Lu4Cu4O4SSe3 (P4mm)

This crystal was built from La4Cu4O4SSe3 (P4mm) by replacing La by Lu.

We optimised the atoms and lattice with plane-wave PBEsol in our DFT code, keeping the symmetry. We then ran the hybrid HSE06 (VASP) and the hybrid DD-RSH-CAM+SOC (our DFT code) on the result.

Computing times, on virtual CPUs of a shared AMD EPYC server
Method | k-points | One run
PBEsol (our DFT code) | 5×5×3 | 69 s on 1 CPU
r2SCAN (our DFT code) | 5×5×3 | 1.9 min on 1 CPU
TASK (VASP) | 5×5×3 | not given
HSE06 (VASP) | 3×3×2 | not given
DD-RSH-CAM+SOC (our DFT code) | 3×3×2 | 11 min on 6 CPUs
One run is the wall time to compute the 16-atom cell from scratch, at fixed geometry with those k-points, plus any analysis of its bands, orbitals and charges, which differs between methods. One run of DD-RSH-CAM+SOC (our DFT code) leaves out the run for its permittivity.

The formation energy's elemental references include the S8 molecule. DD-RSH-CAM is a range-separated dielectric-dependent hybrid on PBE, with full exact exchange at short range and a share 1/ε∞ at long range. Its range is here the published mean, and isn't fitted. By the cell's electronic permittivity in r2SCAN, 1/ε∞ is 14.0%.

The crystal is tetragonal (P4mm). Its primitive cell in fractional coordinates:
a, b, c = 5.328, 5.328, 8.474 Å; α, β, γ = 90°, 90°, 90°
O 0.2503 0.2503 0.147
O 0.7497 0.2503 0.147
O 0.7497 0.7497 0.147
O 0.2503 0.7497 0.147
S 0.5 0.5 0.4603
Cu 0.2563 0.2563 0.6343
Cu 0.7437 0.2563 0.6343
Cu 0.7437 0.7437 0.6343
Cu 0.2563 0.7437 0.6343
Se 0 0 0.4563
Se 0.5 0 0.8284
Se 0 0.5 0.8284
Lu 0 0 0.0174
Lu 0.5 0.5 0.0176
Lu 0.5 0 0.2765
Lu 0 0.5 0.2765

Lu has 4 O at 2.18 Å.

Property | Method and value
Band gap (eV) | PBEsol gives 1.14, HSE06 gives 2.45, DD-RSH-CAM+SOC gives 2.89
Formation energy (eV/atom) | PBEsol gives −1.966
Volume per atom (Å³) | PBEsol gives 15.04
Bulk modulus (GPa) | PBEsol gives 98
Harmonic-mean electron mass (m_e) | PBEsol gives 0.194
Harmonic-mean hole mass (m_e) | PBEsol gives 0.48

In PBEsol the gap is direct; the valence edge is mainly Se p and Cu d.

At 0 K, PBEsol finds no imaginary vibration at the zone centre.